Relaxed structures from a DFT study of interstitial B in Sc2O3 (Ia-3)

They can include metastable forms and reference structures, such as a clean host or a free molecule. Learned potentials proposed many of the starting structures, and made any amorphous part.

A periodic cell (BO96Sc64, charge +3), relaxed in r2SCAN:
161
Lattice="-9.8336 -9.8336 0 -9.8336 0 -9.8336 0 -9.8336 -9.8336" pbc="T T T"
O -11.232 -11.181 -18.741
O -13.8 -13.387 -18.375
O -16.046 -15.704 -18.281
O -10.195 -8.894 -18.036
Sc -12.632 -14.793 -17.214
Sc -11.97 -9.833 -17.209
B -9.368 -9.833 -17.21
Sc -14.728 -12.325 -16.868
Sc -9.827 -7.223 -16.797
O -10.194 -10.771 -16.383
O -8.549 -9.013 -16.292
O -16.016 -13.816 -16.153
O -13.312 -10.839 -16.105
O -15.659 -18.265 -16.035
O -13.794 -16.165 -16.044
O -18.253 -16.078 -15.688
O -13.347 -13.494 -15.685
O -11.231 -8.485 -15.676
Sc -12.262 -16.869 -14.752
Sc -14.735 -14.772 -14.761
Sc -19.641 -14.72 -14.722
Sc -17.169 -12.635 -14.748
Sc -7.293 -7.708 -14.733
Sc -12.432 -12.028 -14.608
Sc -9.863 -9.739 -14.59
O -13.322 -18.385 -13.796
O -16.136 -16.049 -13.82
O -11.219 -13.468 -13.814
O -8.448 -11.084 -13.806
O -13.338 -8.539 -13.812
O -10.757 -16.151 -13.45
O -15.653 -13.373 -13.458
O -11.148 -10.8 -13.452
O -8.834 -8.387 -13.491
O -10.752 -6.304 -13.461
O -13.447 -15.69 -13.361
O -18.344 -13.813 -13.355
O -8.536 -13.801 -13.36
O -13.837 -11.232 -13.442
O -6.172 -8.892 -13.362
Sc -14.735 -17.195 -12.661
Sc -9.803 -12.304 -12.647
Sc -16.831 -14.75 -12.292
Sc -11.929 -14.75 -12.292
Sc -2.795 -9.863 -12.301
Sc -12.629 -9.804 -12.284
Sc -7.677 -9.835 -12.274
Sc -11.926 -4.916 -12.292
Sc -9.803 -17.197 -11.938
Sc -14.735 -12.305 -11.924
Sc -4.903 -12.31 -11.946
Sc -9.803 -7.354 -11.94
O -11.081 -8.907 -11.265
O -8.535 -15.701 -11.223
O -13.448 -13.811 -11.224
O -16.006 -10.774 -11.222
O -6.173 -10.768 -11.218
O -8.509 -5.855 -11.229
O -11.149 -18.699 -11.133
O -10.757 -13.348 -11.133
O -18.668 -11.28 -11.094
O -8.864 -11.232 -11.129
O -13.775 -8.434 -11.13
O -4.003 -8.436 -11.144
O -5.818 -6.293 -11.126
O -10.752 -3.529 -11.123
O -11.219 -16.032 -10.77
O -16.135 -13.451 -10.763
O -6.296 -13.466 -10.775
O -13.322 -11.115 -10.79
O -3.504 -11.128 -10.774
O -8.402 -8.543 -10.785
O -11.195 -6.212 -10.778
Sc -2.598 -7.639 -9.977
Sc -17.127 -11.957 -9.851
Sc -14.694 -9.821 -9.863
Sc -9.808 -4.947 -9.863
Sc -7.378 -16.88 -9.832
Sc -14.735 -14.729 -9.823
Sc -9.819 -14.723 -9.841
Sc -12.262 -12.63 -9.832
Sc -7.353 -11.947 -9.83
Sc -4.9 -9.863 -9.835
Sc -9.8 -9.837 -9.834
Sc -12.254 -7.729 -9.833
Sc -7.335 -7.032 -9.837
Sc -12.3 -2.844 -9.845
O -8.416 -13.464 -8.894
O -11.193 -11.117 -8.895
O -16.091 -8.547 -8.917
O -6.241 -8.544 -8.891
O -13.344 -6.218 -8.91
O -3.514 -6.173 -8.901
O -8.42 -3.589 -8.897
O -10.741 -8.438 -8.557
O -8.857 -6.305 -8.554
O -8.941 -16.142 -8.544
O -13.795 -13.336 -8.541
O -15.659 -11.234 -8.549
O -5.806 -11.226 -8.541
O -3.478 -8.828 -8.481
O -11.113 -4.039 -8.456
O -11.102 -13.799 -8.444
O -8.506 -10.772 -8.443
O -13.435 -8.902 -8.445
O -6.182 -5.849 -8.431
O -8.549 -0.819 -8.296
Sc -14.713 -7.359 -7.753
Sc -9.828 -2.61 -7.788
Sc -9.806 -12.284 -7.717
Sc -4.894 -7.342 -7.717
Sc -7.703 -14.735 -7.388
Sc -16.617 -9.833 -7.375
Sc -11.911 -9.832 -7.375
Sc -6.989 -9.833 -7.375
Sc -7.702 -4.932 -7.363
Sc -2.799 -4.874 -7.371
Sc -9.805 -7.382 -7.033
Sc -4.88 -2.473 -6.998
O -13.434 -10.765 -6.306
O -8.506 -8.895 -6.308
O -11.101 -5.866 -6.308
O -1.278 -5.792 -6.297
O -6.213 -3.962 -6.303
O -8.857 -13.363 -6.197
O -10.741 -11.228 -6.193
O -5.804 -8.44 -6.209
O -3.965 -6.281 -6.21
O -8.942 -3.526 -6.207
O -6.241 -11.122 -5.859
O -11.192 -8.548 -5.856
O -8.415 -6.203 -5.857
O -3.51 -3.615 -5.841
O -6.258 -1.285 -5.834
Sc -12.255 -11.937 -4.919
Sc -14.694 -9.845 -4.889
Sc -9.8 -9.829 -4.917
Sc -4.9 -9.804 -4.916
Sc -7.353 -7.721 -4.92
Sc -2.465 -6.989 -4.906
Sc -9.818 -4.944 -4.909
Sc -4.919 -4.904 -4.907
Sc -7.379 -2.787 -4.92
O -8.404 -11.124 -3.966
O -6.296 -6.201 -3.975
O -1.361 -3.62 -3.974
O -8.866 -8.436 -3.622
O -5.864 -3.506 -3.633
O -3.943 -1.4 -3.622
O -11.081 -10.759 -3.486
O -6.174 -8.899 -3.533
O -3.623 -5.842 -3.518
Sc -9.803 -12.312 -2.812
Sc -4.903 -7.357 -2.805
Sc -7.678 -9.833 -2.477
Sc -7.017 -4.917 -2.458
O -3.623 -3.992 -1.4
O -5.862 -6.327 -1.284
O -8.448 -8.583 -0.944
Sc -9.864 -9.928 -0.161
Sc -4.919 -4.929 -0.011

A periodic cell (BO96Sc64, charge +1), relaxed in r2SCAN:
161
Lattice="-9.8336 -9.8336 0 -9.8336 0 -9.8336 0 -9.8336 -9.8336" pbc="T T T"
O -11.223 -11.114 -18.736
O -16.002 -15.674 -18.354
O -13.796 -13.348 -18.408
Sc -12.644 -14.745 -17.211
Sc -11.942 -9.825 -17.234
Sc -14.722 -12.267 -16.884
Sc -9.768 -7.345 -16.852
O -15.987 -13.761 -16.178
O -13.454 -10.755 -16.141
O -8.542 -8.898 -16.092
O -15.681 -18.268 -16.048
O -13.823 -16.131 -16.045
O -17.981 -15.946 -16.002
O -10.786 -11.248 -16.048
O -13.343 -13.453 -15.703
O -11.235 -8.566 -15.69
Sc -19.505 -14.787 -14.862
Sc -12.307 -16.855 -14.753
Sc -14.746 -14.731 -14.763
Sc -17.174 -12.63 -14.769
Sc -9.868 -9.931 -14.819
Sc -7.362 -7.603 -14.843
Sc -9.845 -14.743 -14.746
Sc -12.319 -11.946 -14.742
Sc -4.942 -9.83 -14.739
B -9.668 -7.215 -13.994
O -13.388 -18.379 -13.813
O -16.142 -16.007 -13.808
O -11.234 -13.455 -13.813
O -8.445 -11.073 -13.798
O -13.372 -8.555 -13.818
O -10.782 -16.141 -13.473
O -15.683 -13.348 -13.462
O -13.821 -11.227 -13.456
O -13.472 -15.687 -13.365
O -18.352 -13.842 -13.386
O -8.549 -13.784 -13.355
O -11.132 -10.767 -13.362
O -6.297 -8.844 -13.375
O -9.152 -8.354 -13.366
O -10.755 -6.614 -13.354
Sc -14.766 -17.202 -12.648
Sc -9.85 -12.291 -12.631
Sc -16.857 -14.746 -12.285
Sc -11.956 -14.75 -12.301
Sc -12.655 -9.842 -12.28
Sc -7.714 -9.846 -12.257
Sc -2.808 -9.834 -12.3
Sc -11.947 -4.906 -12.273
Sc -9.839 -17.211 -11.96
Sc -14.759 -12.293 -11.935
Sc -4.913 -12.285 -11.95
Sc -9.879 -7.416 -11.555
O -8.545 -15.693 -11.275
O -6.211 -10.755 -11.252
O -11.124 -18.732 -11.232
O -13.474 -13.816 -11.224
O -16.044 -10.77 -11.222
O -8.55 -5.853 -11.179
O -10.798 -13.344 -11.131
O -18.731 -11.242 -11.125
O -8.902 -11.222 -11.116
O -11.161 -8.95 -11.122
O -13.825 -8.443 -11.117
O -3.982 -8.439 -11.131
O -5.858 -6.309 -11.114
O -10.763 -3.532 -11.124
O -11.24 -16.039 -10.796
O -16.15 -13.459 -10.765
O -6.292 -13.45 -10.777
O -13.367 -11.126 -10.764
O -3.528 -11.119 -10.777
O -8.429 -8.575 -10.706
O -11.26 -6.191 -10.7
Sc -7.381 -16.859 -9.87
Sc -9.842 -14.761 -9.864
Sc -14.746 -14.746 -9.829
Sc -12.307 -12.652 -9.831
Sc -17.208 -11.933 -9.831
Sc -7.374 -11.932 -9.846
Sc -9.853 -9.901 -9.763
Sc -14.769 -9.838 -9.829
Sc -4.907 -9.825 -9.84
Sc -12.349 -7.758 -9.771
Sc -2.448 -7.721 -9.842
Sc -7.341 -7.005 -9.796
Sc -9.822 -4.873 -9.79
Sc -12.28 -2.792 -9.839
O -8.484 -13.422 -8.985
O -11.251 -11.14 -8.862
O -16.16 -8.539 -8.897
O -6.3 -8.542 -8.894
O -13.36 -6.205 -8.887
O -3.52 -6.206 -8.894
O -8.431 -3.621 -8.876
O -8.9 -16.139 -8.631
O -5.856 -11.219 -8.563
O -13.815 -13.363 -8.533
O -15.691 -11.224 -8.534
O -10.778 -8.45 -8.518
O -0.926 -8.427 -8.536
O -8.9 -6.311 -8.535
O -11.125 -13.831 -8.443
O -8.545 -10.79 -8.415
O -13.485 -8.903 -8.413
O -3.625 -8.897 -8.45
O -6.204 -5.85 -8.425
O -11.118 -3.959 -8.432
O -8.547 -0.927 -8.433
Sc -9.847 -12.311 -7.724
Sc -14.774 -7.357 -7.731
Sc -4.918 -7.382 -7.738
Sc -9.824 -2.454 -7.731
Sc -7.62 -14.65 -7.521
Sc -16.857 -9.827 -7.37
Sc -7.024 -9.829 -7.372
Sc -2.795 -4.916 -7.38
Sc -11.958 -9.843 -7.335
Sc -7.725 -4.917 -7.35
Sc -9.84 -7.377 -7.008
Sc -4.917 -2.456 -7.015
O -13.469 -10.783 -6.28
O -8.546 -8.897 -6.308
O -11.129 -5.853 -6.313
O -1.257 -5.864 -6.274
O -6.208 -3.974 -6.295
O -8.84 -13.331 -6.243
O -10.782 -11.247 -6.191
O -5.853 -8.432 -6.207
O -3.986 -6.315 -6.22
O -8.896 -3.511 -6.198
O -6.301 -11.106 -5.868
O -3.518 -3.642 -5.855
O -6.321 -1.285 -5.85
O -11.232 -8.552 -5.834
O -8.445 -6.2 -5.841
Sc -2.547 -7.069 -4.988
Sc -12.281 -11.981 -4.902
Sc -9.832 -9.849 -4.914
Sc -4.929 -9.837 -4.918
Sc -7.379 -7.727 -4.915
Sc -4.917 -4.908 -4.914
Sc -7.379 -2.8 -4.91
O -8.433 -11.139 -3.985
O -6.296 -6.202 -3.99
O -1.348 -3.731 -3.99
O -8.903 -8.453 -3.637
O -5.851 -3.519 -3.632
O -3.982 -1.394 -3.628
O -11.121 -10.816 -3.514
O -6.212 -8.893 -3.522
O -3.577 -5.874 -3.549
Sc -9.816 -12.326 -2.828
Sc -4.921 -7.38 -2.815
Sc -7.733 -9.844 -2.464
Sc -7.022 -4.911 -2.469
O -3.602 -3.971 -1.434
O -5.842 -6.296 -1.321
O -8.44 -8.552 -0.958
Sc -9.828 -9.824 -0.007
Sc -4.891 -4.919 -0.035

A periodic cell (BO96Sc64, charge -1), relaxed in r2SCAN:
161
Lattice="-9.8336 -9.8336 0 -9.8336 0 -9.8336 0 -9.8336 -9.8336" pbc="T T T"
O -11.208 -11.104 -18.734
O -13.809 -13.35 -18.376
O -16.028 -15.691 -18.258
B -8.98 -9.565 -17.394
Sc -12.637 -14.735 -17.205
Sc -11.874 -9.784 -17.228
Sc -9.821 -7.487 -17.007
Sc -14.748 -12.277 -16.856
O -16.045 -13.812 -16.14
O -13.464 -10.763 -16.15
O -15.61 -18.235 -16.039
O -13.787 -16.13 -16.045
O -10.846 -11.33 -15.967
O -8.412 -9.262 -16.037
O -18.269 -16.143 -15.735
O -13.376 -13.469 -15.683
O -11.208 -8.539 -15.651
Sc -12.281 -16.857 -14.753
Sc -14.763 -14.76 -14.765
Sc -7.359 -7.765 -14.752
Sc -9.824 -4.961 -14.771
Sc -17.211 -12.649 -14.746
Sc -12.335 -11.96 -14.735
Sc -9.896 -9.892 -14.731
O -13.331 -18.379 -13.806
O -16.167 -16.061 -13.826
O -11.228 -13.474 -13.819
O -8.444 -11.156 -13.79
O -13.355 -8.537 -13.822
O -10.778 -16.141 -13.478
O -15.682 -13.369 -13.463
O -13.841 -11.208 -13.457
O -8.895 -8.458 -13.483
O -10.759 -6.314 -13.459
O -13.476 -15.694 -13.365
O -18.368 -13.817 -13.354
O -8.536 -13.831 -13.355
O -6.198 -8.918 -13.374
O -11.133 -10.803 -13.321
Sc -14.762 -17.22 -12.665
Sc -9.828 -12.314 -12.642
Sc -16.856 -14.752 -12.298
Sc -11.961 -14.732 -12.31
Sc -7.726 -9.856 -12.304
Sc -12.63 -9.819 -12.312
Sc -2.787 -9.837 -12.272
Sc -11.924 -4.912 -12.295
Sc -9.845 -17.193 -11.951
Sc -14.754 -12.282 -11.95
Sc -9.814 -7.38 -11.953
Sc -4.907 -12.3 -11.939
O -11.139 -18.676 -11.237
O -8.546 -15.685 -11.223
O -13.483 -13.804 -11.235
O -16.018 -10.765 -11.224
O -6.208 -10.79 -11.239
O -11.1 -8.891 -11.233
O -4.053 -8.481 -11.167
O -8.536 -5.853 -11.227
O -10.788 -13.338 -11.131
O -8.895 -11.237 -11.119
O -13.763 -8.424 -11.136
O -5.847 -6.3 -11.133
O -10.763 -3.517 -11.112
O -18.706 -11.193 -11.031
O -11.255 -15.987 -10.818
O -6.303 -13.467 -10.768
O -16.171 -13.44 -10.777
O -13.317 -11.125 -10.807
O -3.522 -11.124 -10.766
O -8.426 -8.548 -10.79
O -11.203 -6.201 -10.776
Sc -9.839 -14.738 -9.852
Sc -14.671 -9.832 -9.88
Sc -2.573 -7.641 -9.929
Sc -7.416 -16.9 -9.768
Sc -12.287 -12.644 -9.838
Sc -17.19 -11.937 -9.817
Sc -7.373 -11.945 -9.834
Sc -9.819 -9.841 -9.841
Sc -4.925 -9.84 -9.824
Sc -12.249 -7.721 -9.838
Sc -7.373 -7.02 -9.838
Sc -9.822 -4.905 -9.832
Sc -4.939 -4.891 -9.826
Sc -12.28 -2.789 -9.827
Sc -9.84 -19.459 -9.668
O -15.973 -8.518 -8.977
O -8.438 -13.446 -8.898
O -11.217 -11.125 -8.896
O -6.341 -8.544 -8.894
O -13.325 -6.191 -8.905
O -3.581 -6.172 -8.912
O -8.444 -3.606 -8.887
O -8.916 -16.06 -8.569
O -15.598 -11.233 -8.576
O -1.222 -8.16 -8.633
O -13.802 -13.355 -8.549
O -5.868 -11.234 -8.544
O -10.732 -8.441 -8.548
O -8.896 -6.3 -8.547
O -6.224 -5.847 -8.451
O -11.123 -13.804 -8.45
O -8.545 -10.77 -8.438
O -13.398 -8.896 -8.444
O -3.692 -8.901 -8.45
O -11.123 -3.98 -8.439
O -8.454 -1.012 -8.156
Sc -14.683 -7.341 -7.756
Sc -9.825 -12.304 -7.729
Sc -4.926 -7.383 -7.731
Sc -9.887 -2.476 -7.674
Sc -7.735 -14.767 -7.38
Sc -16.575 -9.77 -7.436
Sc -11.904 -9.836 -7.372
Sc -7.027 -9.834 -7.372
Sc -7.726 -4.908 -7.373
Sc -2.797 -4.936 -7.382
Sc -9.818 -7.373 -7.019
Sc -4.877 -2.47 -7.008
O -13.416 -10.774 -6.308
O -8.541 -8.902 -6.302
O -11.111 -5.851 -6.319
O -1.296 -5.83 -6.305
O -6.191 -3.984 -6.316
O -8.889 -13.388 -6.204
O -10.736 -11.233 -6.196
O -5.864 -8.434 -6.203
O -3.98 -6.315 -6.214
O -8.887 -3.535 -6.194
O -6.319 -11.122 -5.85
O -11.21 -8.544 -5.852
O -8.429 -6.21 -5.856
O -3.5 -3.635 -5.852
O -6.218 -1.314 -5.824
Sc -12.252 -11.956 -4.908
Sc -14.701 -9.856 -4.9
Sc -9.818 -9.835 -4.9
Sc -4.911 -9.821 -4.928
Sc -7.37 -7.729 -4.905
Sc -2.435 -7.014 -4.937
Sc -9.823 -4.919 -4.912
Sc -4.908 -4.922 -4.917
Sc -7.354 -2.8 -4.922
O -6.301 -6.205 -3.978
O -1.358 -3.633 -3.969
O -8.426 -11.125 -3.944
O -8.899 -8.434 -3.633
O -5.847 -3.529 -3.625
O -3.944 -1.409 -3.622
O -11.098 -10.78 -3.506
O -6.204 -8.889 -3.513
O -3.616 -5.848 -3.524
Sc -9.804 -12.277 -2.763
Sc -4.912 -7.367 -2.805
Sc -7.731 -9.823 -2.422
Sc -7.02 -4.935 -2.444
O -3.617 -3.98 -1.391
O -5.853 -6.319 -1.278
O -8.437 -8.514 -0.976
Sc -4.92 -4.92 -0.007

A periodic cell (BO96Sc64, atomic moments summing to 0.6 μB), relaxed in r2SCAN:
161
Lattice="-9.8336 -9.8336 0 -9.8336 0 -9.8336 0 -9.8336 -9.8336" pbc="T T T"
O -11.196 -11.087 -18.719
O -13.809 -13.347 -18.378
O -16.03 -15.688 -18.267
B -8.996 -9.569 -17.405
Sc -12.645 -14.737 -17.203
Sc -11.919 -9.78 -17.228
Sc -9.869 -7.419 -17.001
Sc -14.755 -12.278 -16.861
O -13.465 -10.759 -16.15
O -16.047 -13.81 -16.142
O -8.441 -9.225 -16.106
O -15.619 -18.247 -16.029
O -13.799 -16.129 -16.045
O -10.817 -11.281 -15.986
O -18.277 -16.136 -15.743
O -13.373 -13.46 -15.685
O -11.187 -8.541 -15.674
Sc -12.287 -16.854 -14.753
Sc -14.76 -14.75 -14.762
Sc -9.824 -4.951 -14.767
Sc -17.217 -12.642 -14.749
Sc -12.327 -11.949 -14.743
Sc -9.895 -9.879 -14.685
Sc -7.355 -7.745 -14.748
O -13.333 -18.376 -13.801
O -16.172 -16.053 -13.829
O -11.227 -13.463 -13.824
O -8.445 -11.142 -13.795
O -13.351 -8.538 -13.826
O -10.783 -16.135 -13.476
O -15.69 -13.364 -13.466
O -13.833 -11.212 -13.462
O -8.891 -8.448 -13.491
O -10.761 -6.314 -13.464
O -13.48 -15.69 -13.365
O -18.376 -13.814 -13.357
O -8.537 -13.823 -13.357
O -6.2 -8.907 -13.369
O -11.134 -10.793 -13.323
Sc -14.764 -17.21 -12.659
Sc -9.827 -12.315 -12.64
Sc -16.863 -14.746 -12.301
Sc -11.967 -14.725 -12.314
Sc -7.719 -9.85 -12.295
Sc -12.642 -9.817 -12.304
Sc -2.795 -9.837 -12.271
Sc -11.925 -4.912 -12.294
Sc -9.848 -17.18 -11.954
Sc -14.757 -12.279 -11.954
Sc -4.909 -12.298 -11.937
Sc -9.822 -7.374 -11.948
O -11.146 -18.67 -11.24
O -8.544 -15.68 -11.23
O -13.488 -13.797 -11.237
O -16.03 -10.764 -11.221
O -6.209 -10.79 -11.238
O -11.109 -8.89 -11.235
O -4.058 -8.478 -11.165
O -8.542 -5.848 -11.229
O -10.79 -13.337 -11.132
O -8.899 -11.231 -11.122
O -13.779 -8.424 -11.132
O -5.857 -6.293 -11.133
O -10.767 -3.513 -11.108
O -18.723 -11.182 -11.025
O -11.257 -15.983 -10.818
O -6.301 -13.466 -10.768
O -16.181 -13.434 -10.78
O -13.333 -11.12 -10.8
O -3.523 -11.12 -10.758
O -8.432 -8.544 -10.794
O -11.209 -6.2 -10.773
Sc -9.841 -14.734 -9.857
Sc -14.69 -9.825 -9.878
Sc -2.589 -7.627 -9.931
Sc -7.387 -16.872 -9.808
Sc -12.294 -12.643 -9.837
Sc -17.194 -11.936 -9.828
Sc -7.38 -11.947 -9.837
Sc -9.823 -9.836 -9.838
Sc -4.938 -9.835 -9.824
Sc -12.258 -7.72 -9.833
Sc -7.383 -7.018 -9.836
Sc -9.825 -4.906 -9.835
Sc -4.946 -4.885 -9.832
Sc -12.283 -2.782 -9.826
Sc -9.883 -19.469 -9.726
O -8.443 -13.454 -8.897
O -11.224 -11.124 -8.9
O -16.03 -8.533 -8.941
O -6.35 -8.539 -8.891
O -13.333 -6.192 -8.902
O -3.592 -6.165 -8.911
O -8.456 -3.587 -8.883
O -8.904 -16.089 -8.579
O -15.609 -11.246 -8.564
O -1.246 -8.161 -8.627
O -11.124 -13.81 -8.453
O -13.805 -13.355 -8.547
O -5.875 -11.233 -8.545
O -10.745 -8.437 -8.549
O -8.903 -6.293 -8.547
O -6.23 -5.839 -8.454
O -8.549 -10.774 -8.441
O -13.428 -8.897 -8.444
O -3.708 -8.9 -8.444
O -11.129 -3.977 -8.436
O -8.461 -0.965 -8.148
Sc -14.698 -7.341 -7.754
Sc -9.833 -12.3 -7.729
Sc -4.939 -7.375 -7.73
Sc -9.893 -2.502 -7.673
Sc -7.731 -14.763 -7.381
Sc -16.525 -9.829 -7.383
Sc -11.915 -9.833 -7.377
Sc -7.036 -9.832 -7.372
Sc -7.73 -4.909 -7.375
Sc -2.804 -4.933 -7.388
Sc -9.822 -7.372 -7.022
Sc -4.863 -2.49 -6.998
O -13.423 -10.771 -6.303
O -8.547 -8.899 -6.3
O -11.118 -5.85 -6.318
O -1.296 -5.842 -6.317
O -6.196 -3.984 -6.311
O -8.894 -13.385 -6.207
O -10.745 -11.227 -6.2
O -5.868 -8.433 -6.203
O -3.978 -6.318 -6.212
O -8.894 -3.536 -6.192
O -6.319 -11.122 -5.85
O -11.219 -8.539 -5.855
O -8.432 -6.205 -5.857
O -3.496 -3.641 -5.849
O -6.213 -1.315 -5.817
Sc -12.25 -11.954 -4.91
Sc -9.827 -9.83 -4.904
Sc -4.921 -9.822 -4.924
Sc -7.375 -7.726 -4.906
Sc -2.44 -7.017 -4.931
Sc -9.83 -4.922 -4.912
Sc -4.907 -4.925 -4.914
Sc -7.361 -2.805 -4.915
Sc -4.858 -0.018 -4.877
O -6.301 -6.204 -3.979
O -1.36 -3.633 -3.97
O -8.43 -11.12 -3.94
O -8.901 -8.433 -3.625
O -5.846 -3.526 -3.626
O -3.943 -1.408 -3.617
O -11.104 -10.776 -3.505
O -6.206 -8.889 -3.51
O -3.614 -5.851 -3.524
Sc -9.812 -12.275 -2.766
Sc -4.912 -7.368 -2.811
Sc -7.018 -4.924 -2.452
Sc -7.736 -9.817 -2.423
O -3.613 -3.975 -1.387
O -5.851 -6.314 -1.284
O -8.447 -8.509 -0.951
Sc -4.915 -4.913 -0.005

A periodic cell (BO96Sc64, charge +2, atomic moments summing to 0.6 μB), relaxed in r2SCAN:
161
Lattice="-9.8336 -9.8336 0 -9.8336 0 -9.8336 0 -9.8336 -9.8336" pbc="T T T"
O -11.223 -11.198 -18.753
O -13.811 -13.372 -18.376
O -16.046 -15.703 -18.287
O -10.199 -8.877 -18.064
Sc -12.617 -14.734 -17.189
Sc -11.96 -9.897 -17.196
B -9.329 -9.793 -17.249
Sc -14.753 -12.321 -16.865
Sc -9.831 -7.226 -16.809
O -10.109 -10.706 -16.416
O -8.512 -8.955 -16.334
O -16.048 -13.824 -16.155
O -13.385 -10.813 -16.122
O -15.638 -18.265 -16.042
O -13.79 -16.164 -16.047
O -18.256 -16.071 -15.693
O -13.437 -13.508 -15.657
O -11.224 -8.493 -15.677
Sc -12.264 -16.87 -14.759
Sc -14.767 -14.792 -14.765
Sc -17.184 -12.642 -14.755
Sc -14.728 -9.83 -14.752
Sc -7.297 -7.718 -14.754
Sc -19.646 -14.725 -14.732
Sc -12.387 -12.099 -14.691
Sc -9.858 -9.749 -14.605
O -13.32 -18.391 -13.798
O -16.154 -16.066 -13.813
O -11.227 -13.495 -13.783
O -8.436 -11.089 -13.812
O -13.342 -8.54 -13.825
O -10.762 -16.16 -13.456
O -15.673 -13.381 -13.461
O -13.839 -11.223 -13.455
O -11.136 -10.813 -13.474
O -8.829 -8.394 -13.503
O -10.749 -6.311 -13.475
O -13.459 -15.702 -13.362
O -18.354 -13.82 -13.362
O -8.534 -13.8 -13.358
O -6.17 -8.903 -13.374
Sc -14.738 -17.206 -12.661
Sc -9.807 -12.307 -12.652
Sc -16.837 -14.752 -12.291
Sc -11.938 -14.767 -12.29
Sc -2.794 -9.867 -12.306
Sc -12.629 -9.828 -12.32
Sc -7.676 -9.84 -12.284
Sc -11.923 -4.924 -12.304
Sc -9.803 -17.203 -11.947
Sc -14.734 -12.301 -11.946
Sc -4.9 -12.315 -11.95
Sc -9.802 -7.362 -11.95
O -11.08 -8.916 -11.28
O -8.533 -15.705 -11.23
O -13.452 -13.817 -11.227
O -16.009 -10.78 -11.226
O -6.17 -10.771 -11.225
O -8.504 -5.871 -11.244
O -10.752 -3.531 -11.153
O -11.143 -18.713 -11.144
O -10.757 -13.354 -11.131
O -18.667 -11.289 -11.11
O -8.866 -11.236 -11.137
O -13.771 -8.441 -11.146
O -3.996 -8.442 -11.141
O -5.816 -6.299 -11.129
O -11.213 -16.045 -10.765
O -16.143 -13.457 -10.759
O -6.296 -13.467 -10.781
O -13.317 -11.123 -10.802
O -3.502 -11.135 -10.783
O -8.401 -8.551 -10.793
O -11.191 -6.22 -10.802
Sc -2.583 -7.664 -9.964
Sc -14.688 -9.828 -9.881
Sc -9.795 -4.935 -9.874
Sc -12.294 -2.861 -9.856
Sc -7.373 -16.884 -9.84
Sc -14.738 -14.735 -9.83
Sc -9.819 -14.728 -9.85
Sc -12.265 -12.637 -9.842
Sc -17.151 -11.967 -9.833
Sc -7.355 -11.946 -9.84
Sc -4.89 -9.874 -9.832
Sc -9.806 -9.838 -9.848
Sc -12.254 -7.723 -9.849
Sc -7.335 -7.037 -9.841
Sc -14.745 -4.931 -9.841
O -8.419 -13.463 -8.904
O -11.197 -11.121 -8.904
O -6.235 -8.552 -8.902
O -16.072 -8.542 -8.933
O -13.336 -6.208 -8.914
O -3.509 -6.186 -8.909
O -8.448 -3.591 -8.881
O -8.939 -16.141 -8.553
O -15.646 -11.239 -8.559
O -10.739 -8.438 -8.571
O -8.851 -6.312 -8.564
O -13.793 -13.345 -8.547
O -5.82 -11.229 -8.549
O -8.512 -10.771 -8.453
O -13.428 -8.903 -8.459
O -3.466 -8.851 -8.481
O -11.133 -4.102 -8.541
O -11.103 -13.803 -8.45
O -6.175 -5.859 -8.436
O -8.515 -0.776 -8.338
Sc -14.693 -7.35 -7.763
Sc -9.81 -12.284 -7.729
Sc -4.888 -7.359 -7.722
Sc -9.937 -2.638 -7.697
Sc -7.713 -14.737 -7.398
Sc -16.598 -9.828 -7.395
Sc -11.908 -9.829 -7.388
Sc -6.995 -9.832 -7.381
Sc -7.699 -4.925 -7.374
Sc -2.8 -4.883 -7.381
Sc -9.806 -7.375 -7.043
Sc -4.873 -2.477 -7.008
O -13.428 -10.767 -6.316
O -8.513 -8.896 -6.319
O -11.101 -5.872 -6.312
O -1.282 -5.797 -6.307
O -6.188 -3.968 -6.314
O -8.875 -13.364 -6.208
O -10.739 -11.226 -6.205
O -5.815 -8.442 -6.218
O -3.963 -6.288 -6.219
O -8.874 -3.536 -6.194
O -6.276 -11.126 -5.866
O -11.196 -8.55 -5.867
O -8.419 -6.206 -5.866
O -3.501 -3.619 -5.85
O -6.251 -1.285 -5.845
Sc -12.252 -11.937 -4.931
Sc -14.69 -9.848 -4.898
Sc -9.802 -9.827 -4.926
Sc -7.353 -7.722 -4.931
Sc -2.464 -7.002 -4.917
Sc -9.832 -4.921 -4.93
Sc -4.912 -4.91 -4.916
Sc -7.366 -2.791 -4.925
O -8.411 -11.125 -3.976
O -6.295 -6.202 -3.984
O -1.366 -3.624 -3.99
O -8.869 -8.44 -3.632
O -5.851 -3.516 -3.636
O -3.941 -1.407 -3.63
O -11.085 -10.761 -3.5
O -6.181 -8.894 -3.536
O -3.62 -5.85 -3.527
Sc -9.807 -12.313 -2.827
Sc -4.903 -7.367 -2.815
Sc -7.676 -9.838 -2.482
Sc -7.015 -4.92 -2.466
O -3.623 -4.001 -1.409
O -5.858 -6.328 -1.291
O -8.443 -8.586 -0.956
Sc -9.857 -9.945 -0.164
